Relaxed structures: Y2Ni2Cu3

One point defect at a time was put into Y2Ni2Cu3: Cu-on-Ni antisite; Cu vacancy (6-fold site); Cu-on-Y antisite. The perfect cell has 28 atoms. Its lattice was held, and the atoms relaxed.

Y2Ni2Cu3 (C2/m), relaxed in PBEsol:
{"group": "C2/m", "cell": {"a": 9.498, "b": 4.002, "c": 6.256, "beta": 112.47}, "sites": [["Cu", "2a", 0, 0, 0], ["Cu", "4i", 0.1364, 0.5, 0.2187], ["Ni", "4i", 0.1128, 0, 0.4307], ["Y", "4i", 0.1451, 0.5, 0.7496]]}

A neutral Cu-on-Ni antisite in Y2Ni2Cu3 (C2/m), 28-atom cell, relaxed in PBEsol:
28
Lattice="2.3325 4.0016 -5.8045 2.3325 -4.0016 -5.8045 -9.4971 0 0.0954" pbc="T T T"
Cu 0.74 0 -10.248
Y -2 0 -10.122
Cu -4.695 0 -9.026
Ni 2.341 0 -8.284
Ni -2.507 -1.962 -8.243
Ni -2.507 1.962 -8.243
Y -0.438 0 -7.258
Y -5.217 -2.024 -7.152
Y -5.217 2.024 -7.152
Cu 1.54 -1.998 -7.065
Cu 1.54 1.998 -7.065
Cu -3.189 0 -6.936
Cu -2.416 -2.034 -5.755
Cu 2.334 0 -5.811
Cu -2.416 2.034 -5.755
Cu -1.655 0 -4.561
Cu -6.374 -1.994 -4.468
Cu -6.374 1.994 -4.468
Y 0.365 -1.968 -4.339
Y 0.365 1.968 -4.339
Y -4.397 0 -4.249
Ni -2.345 -1.965 -3.269
Ni -2.345 1.965 -3.269
Ni -7.14 0 -3.233
Ni -0.134 0 -2.503
Y -2.806 0 -1.391
Cu -5.547 0 -1.256
Cu -9.486 0 0.076

A neutral Cu-on-Ni antisite in Y2Ni2Cu3 (C2/m), 28-atom cell, relaxed in r2SCAN:
28
Lattice="2.3459 4.0185 -5.8567 2.3459 -4.0185 -5.8567 -9.5994 0 0.0771" pbc="T T T"
Cu 0.726 0 -10.347
Y -2.037 0 -10.213
Cu -4.767 0 -9.134
Ni 2.338 0 -8.358
Ni -2.564 -1.975 -8.324
Ni -2.564 1.975 -8.324
Y -0.462 0 -7.332
Y -5.294 -2.034 -7.237
Y -5.294 2.034 -7.237
Cu 1.542 -2.008 -7.136
Cu 1.542 2.008 -7.136
Cu -3.237 0 -7.022
Cu 2.348 0 -5.865
Cu -2.455 -2.038 -5.816
Cu -2.455 2.038 -5.816
Cu -1.679 0 -4.599
Cu -6.451 -2.002 -4.521
Cu -6.451 2.002 -4.521
Y 0.365 -1.975 -4.376
Y 0.365 1.975 -4.376
Y -4.445 0 -4.297
Ni -2.365 -1.976 -3.31
Ni -7.205 0 -3.283
Ni -2.365 1.976 -3.31
Ni -0.146 0 -2.522
Y -2.846 0 -1.418
Cu -5.611 0 -1.276
Cu -9.587 0 0.055

A neutral Cu vacancy (6-fold site) in Y2Ni2Cu3 (C2/m), 28-atom cell, relaxed in PBEsol:
{"group": "C2/m", "cell": {"a": 12.511, "b": 8.003, "c": 9.498, "beta": 112.47}, "sites": [["Cu", "2b", 0, 0.5, 0], ["Cu", "4h", 0, 0.2429, 0.5], ["Cu", "4i", 0.101, 0.5, 0.6271], ["Cu", "4i", 0.1179, 0, 0.6434], ["Cu", "8j", 0.1065, 0.2473, 0.1328], ["Ni", "4i", 0.214, 0.5, 0.1008], ["Ni", "4i", 0.2199, 0, 0.1274], ["Ni", "8j", 0.2167, 0.2581, 0.6152], ["Y", "4i", 0.1208, 0, 0.356], ["Y", "4i", 0.1289, 0.5, 0.3514], ["Y", "8j", 0.1264, 0.2532, 0.8539]]}

A neutral Cu vacancy (6-fold site) in Y2Ni2Cu3 (C2/m), 28-atom cell, relaxed in r2SCAN:
{"group": "C2/m", "cell": {"a": 12.618, "b": 8.037, "c": 9.6, "beta": 112.29}, "sites": [["Cu", "2b", 0, 0.5, 0], ["Cu", "4h", 0, 0.243, 0.5], ["Cu", "4i", 0.1007, 0.5, 0.6269], ["Cu", "4i", 0.1182, 0, 0.6447], ["Cu", "8j", 0.1093, 0.2487, 0.1353], ["Ni", "4i", 0.2145, 0.5, 0.1004], ["Ni", "4i", 0.2211, 0, 0.1306], ["Ni", "8j", 0.2157, 0.2583, 0.6155], ["Y", "4i", 0.1215, 0, 0.358], ["Y", "4i", 0.1297, 0.5, 0.3526], ["Y", "8j", 0.1262, 0.2536, 0.8551]]}

A neutral Cu-on-Y antisite in Y2Ni2Cu3 (C2/m), 28-atom cell, relaxed in PBEsol:
28
Lattice="2.3325 4.0016 -5.8045 2.3325 -4.0016 -5.8045 -9.4971 0 0.0954" pbc="T T T"
Cu 4.641 0 -11.581
Cu 0.386 0 -10.264
Cu -2.202 0 -10.077
Ni -4.589 0 -8.934
Ni -2.486 -1.861 -8.298
Ni -2.486 1.861 -8.298
Ni 2.469 0 -8.249
Y -0.508 0 -7.439
Y -5.164 -2.079 -7.081
Cu 1.559 -1.971 -7.086
Cu 1.559 1.971 -7.086
Y -5.164 2.079 -7.081
Cu -3.223 0 -6.862
Cu -2.416 -2.041 -5.791
Cu -2.416 2.041 -5.791
Cu -7.124 0 -5.69
Cu -1.636 0 -4.67
Cu -6.311 -2.069 -4.42
Cu -6.311 2.069 -4.42
Y 0.377 -2.024 -4.324
Y 0.377 2.024 -4.324
Y -4.398 0 -4.195
Ni -2.306 -1.874 -3.29
Ni -7.192 0 -3.252
Ni -2.306 1.874 -3.29
Ni -0.197 0 -2.541
Cu -5.471 0 -1.32
Y -2.781 0 -1.346
